Computed properties of HInS2 (R3m)

HInS2 was derived from HInO2 (Cm) by replacing O by S.

Method
Structure relaxed by HSE06 in the program VASP. Also run on that structure: RPA@r2SCAN (VASP). Relaxed separately: r2SCAN (VASP).

Computing times, on virtual CPUs of a shared Intel Xeon server
Method | k-points | One run
HSE06 (VASP) | 6×6×6 | not given
r2SCAN (VASP) | 7×7×7 | not given
rSCAN (GPAW) | 7×7×7 | 5.6 min on 2 CPUs
rMGGAC (VASP) | 7×7×7 | not given
DSH (VASP) | 4×4×4 | not given
RPA@r2SCAN (VASP) | n/a | not given
One run is the wall time to compute the 4-atom cell from scratch, at fixed geometry with those k-points, plus any analysis of its bands, orbitals and charges, which differs between methods. One run of DSH (VASP) leaves out the run for its permittivity. Semilocal runs correct the energies, forces and stresses of HSE06 (VASP) for a coarse k-mesh, and a single run's time leaves them out. The RPA's time for a cell covers about twenty starts of its program, on the primitive cell and several k-meshes, which count as one run.

A machine-learned potential finds that this structure, once disturbed, distorts and gains at least 15 meV per atom. The formation energy's elemental references include the S8 molecule. The RPA's numerical error is about 5 meV per atom in a crystal with a clear gap and 15 in one without, or at times three times that, so it doesn't resolve smaller differences. A review of the runs doubts the band gap and harmonic-mean electron mass from rMGGAC (VASP), as the run may have ended in a false, metastable or unconverged electronic or spin state.

Structure
The crystal is trigonal (R3m). Its primitive cell in JSON:
{"lattice_angstrom": [[3.3636, -1.9447, -0.177], [3.3636, 1.9447, -0.177], [-1.9013, 0.0, 6.5996]], "species": ["H", "S", "S", "In"], "fractional": [[0.4803, 0.4803, 0.4461], [0.6034, 0.6034, 0.8152], [0.4105, 0.4105, 0.2366], [0.0003, 0.0003, 0.0059]]}

Properties
Property | Method and value
Band gap (eV) | HSE06 gives 3.08, r2SCAN gives 2.49
Formation energy (eV/atom) | HSE06 gives −0.437, r2SCAN gives −0.500, RPA@r2SCAN gives −0.534
Volume per atom (Å³) | HSE06 gives 21.26, r2SCAN gives 21.19
Harmonic-mean electron mass (m_e) | r2SCAN gives 0.248

In HSE06 the gap is indirect; the valence edge is mainly S p; the conduction edge is mainly In s and S s. Local-orbital PBEsol+D3(BJ) in the program SIESTA disagrees on the volume per atom, giving 19.43 Å³.

Stability
At 0 K, PBEsol in the program Quantum ESPRESSO finds almost no stiffness against one strain.